Relaxed structures: VAl3

In VAl3, one V atom in 9 was replaced by Sr, Y or Rh. All runs used one cell of 36 atoms, in which the atoms and the lattice relaxed.

Sr substituting for V in VAl3 (I4/mmm), 1 in 9, relaxed in r2SCAN:
{"group": "I4/mmm", "cell": {"a": 11.394, "c": 8.399}, "sites": [["Al", "2b", 0, 0, 0.5], ["Al", "4d", 0, 0.5, 0.25], ["Al", "8h", 0.1756, 0.1756, 0], ["Al", "8j", 0, 0.3352, 0.5], ["Al", "16k", 0.1663, 0.3337, 0.25], ["Al", "16n", 0, 0.1725, 0.2601], ["Sr", "2a", 0, 0, 0], ["V", "8h", 0.1659, 0.1659, 0.5], ["V", "8i", 0, 0.3322, 0]]}

Sr substituting for V in VAl3 (I4/mmm), 1 in 9, relaxed in PBEsol:
{"group": "I4/mmm", "cell": {"a": 11.373, "c": 8.395}, "sites": [["Al", "2b", 0, 0, 0.5], ["Al", "4d", 0, 0.5, 0.25], ["Al", "8h", 0.1752, 0.1752, 0], ["Al", "8j", 0, 0.3351, 0.5], ["Al", "16k", 0.1663, 0.3337, 0.25], ["Al", "16n", 0, 0.1723, 0.2595], ["Sr", "2a", 0, 0, 0], ["V", "8h", 0.1658, 0.1658, 0.5], ["V", "8i", 0, 0.3324, 0]]}

Sr substituting for V in VAl3 (I4/mmm), 1 in 9, relaxed in HSE06:
{"group": "I4/mmm", "cell": {"a": 11.364, "c": 8.413}, "sites": [["Al", "2b", 0, 0, 0.5], ["Al", "4d", 0, 0.5, 0.25], ["Al", "8h", 0.1761, 0.1761, 0], ["Al", "8j", 0, 0.3354, 0.5], ["Al", "16k", 0.1662, 0.3338, 0.25], ["Al", "16n", 0, 0.1722, 0.2607], ["Sr", "2a", 0, 0, 0], ["V", "8h", 0.1658, 0.1658, 0.5], ["V", "8i", 0, 0.332, 0]]}

Sr substituting for V in VAl3 (I4/mmm), 1 in 9, relaxed in HISS:
{"group": "I4/mmm", "cell": {"a": 11.318, "c": 8.376}, "sites": [["Al", "2b", 0, 0, 0.5], ["Al", "4d", 0, 0.5, 0.25], ["Al", "8h", 0.1763, 0.1763, 0], ["Al", "8j", 0, 0.3357, 0.5], ["Al", "16k", 0.166, 0.334, 0.25], ["Al", "16n", 0, 0.1721, 0.2612], ["Sr", "2a", 0, 0, 0], ["V", "8h", 0.166, 0.166, 0.5], ["V", "8i", 0, 0.3319, 0]]}

Y substituting for V in VAl3 (I4/mmm), 1 in 9, relaxed in r2SCAN:
{"group": "I4/mmm", "cell": {"a": 11.347, "c": 8.374}, "sites": [["Al", "2b", 0, 0, 0.5], ["Al", "4d", 0, 0.5, 0.25], ["Al", "8h", 0.1734, 0.1734, 0], ["Al", "8j", 0, 0.3344, 0.5], ["Al", "16k", 0.1664, 0.3336, 0.25], ["Al", "16n", 0, 0.1705, 0.2572], ["V", "8h", 0.1665, 0.1665, 0.5], ["V", "8i", 0, 0.333, 0], ["Y", "2a", 0, 0, 0]]}

Y substituting for V in VAl3 (I4/mmm), 1 in 9, relaxed in PBEsol:
{"group": "I4/mmm", "cell": {"a": 11.325, "c": 8.374}, "sites": [["Al", "2b", 0, 0, 0.5], ["Al", "4d", 0, 0.5, 0.25], ["Al", "8h", 0.1731, 0.1731, 0], ["Al", "8j", 0, 0.3343, 0.5], ["Al", "16k", 0.1664, 0.3336, 0.25], ["Al", "16n", 0, 0.1703, 0.2569], ["V", "8h", 0.1665, 0.1665, 0.5], ["V", "8i", 0, 0.3331, 0], ["Y", "2a", 0, 0, 0]]}

Y substituting for V in VAl3 (I4/mmm), 1 in 9, relaxed in HSE06:
{"group": "I4/mmm", "cell": {"a": 11.317, "c": 8.387}, "sites": [["Al", "2b", 0, 0, 0.5], ["Al", "4d", 0, 0.5, 0.25], ["Al", "8h", 0.1738, 0.1738, 0], ["Al", "8j", 0, 0.3345, 0.5], ["Al", "16k", 0.1663, 0.3337, 0.25], ["Al", "16n", 0, 0.1704, 0.2576], ["V", "8h", 0.1665, 0.1665, 0.5], ["V", "8i", 0, 0.3329, 0], ["Y", "2a", 0, 0, 0]]}

Y substituting for V in VAl3 (I4/mmm), 1 in 9, relaxed in HISS:
{"group": "I4/mmm", "cell": {"a": 11.27, "c": 8.354}, "sites": [["Al", "2b", 0, 0, 0.5], ["Al", "4d", 0, 0.5, 0.25], ["Al", "8h", 0.1741, 0.1741, 0], ["Al", "8j", 0, 0.3348, 0.5], ["Al", "16k", 0.1662, 0.3338, 0.25], ["Al", "16n", 0, 0.1704, 0.2579], ["V", "8h", 0.1665, 0.1665, 0.5], ["V", "8i", 0, 0.3327, 0], ["Y", "2a", 0, 0, 0]]}

Rh substituting for V in VAl3 (I4/mmm), 1 in 9, relaxed in r2SCAN:
{"group": "I4/mmm", "cell": {"a": 11.279, "c": 8.179}, "sites": [["Al", "2b", 0, 0, 0.5], ["Al", "4d", 0, 0.5, 0.25], ["Al", "8h", 0.166, 0.166, 0], ["Al", "8j", 0, 0.3337, 0.5], ["Al", "16k", 0.1665, 0.3335, 0.25], ["Al", "16n", 0, 0.1685, 0.2498], ["Rh", "2a", 0, 0, 0], ["V", "8h", 0.165, 0.165, 0.5], ["V", "8i", 0, 0.336, 0]]}

Rh substituting for V in VAl3 (I4/mmm), 1 in 9, relaxed in PBEsol:
{"group": "I4/mmm", "cell": {"a": 11.26, "c": 8.186}, "sites": [["Al", "2b", 0, 0, 0.5], ["Al", "4d", 0, 0.5, 0.25], ["Al", "8h", 0.1658, 0.1658, 0], ["Al", "8j", 0, 0.3336, 0.5], ["Al", "16k", 0.1665, 0.3335, 0.25], ["Al", "16n", 0, 0.1685, 0.2498], ["Rh", "2a", 0, 0, 0], ["V", "8h", 0.165, 0.165, 0.5], ["V", "8i", 0, 0.3364, 0]]}

Rh substituting for V in VAl3 (I4/mmm), 1 in 9, relaxed in HSE06:
{"group": "I4/mmm", "cell": {"a": 11.252, "c": 8.187}, "sites": [["Al", "2b", 0, 0, 0.5], ["Al", "4d", 0, 0.5, 0.25], ["Al", "8h", 0.1663, 0.1663, 0], ["Al", "8j", 0, 0.3341, 0.5], ["Al", "16k", 0.1664, 0.3336, 0.25], ["Al", "16n", 0, 0.1684, 0.2504], ["Rh", "2a", 0, 0, 0], ["V", "8h", 0.1648, 0.1648, 0.5], ["V", "8i", 0, 0.3353, 0]]}

Rh substituting for V in VAl3 (I4/mmm), 1 in 9, relaxed in HISS:
{"group": "I4/mmm", "cell": {"a": 11.21, "c": 8.151}, "sites": [["Al", "2b", 0, 0, 0.5], ["Al", "4d", 0, 0.5, 0.25], ["Al", "8h", 0.1668, 0.1668, 0], ["Al", "8j", 0, 0.3342, 0.5], ["Al", "16k", 0.1665, 0.3335, 0.25], ["Al", "16n", 0, 0.1684, 0.2506], ["Rh", "2a", 0, 0, 0], ["V", "8h", 0.1648, 0.1648, 0.5], ["V", "8i", 0, 0.3345, 0]]}
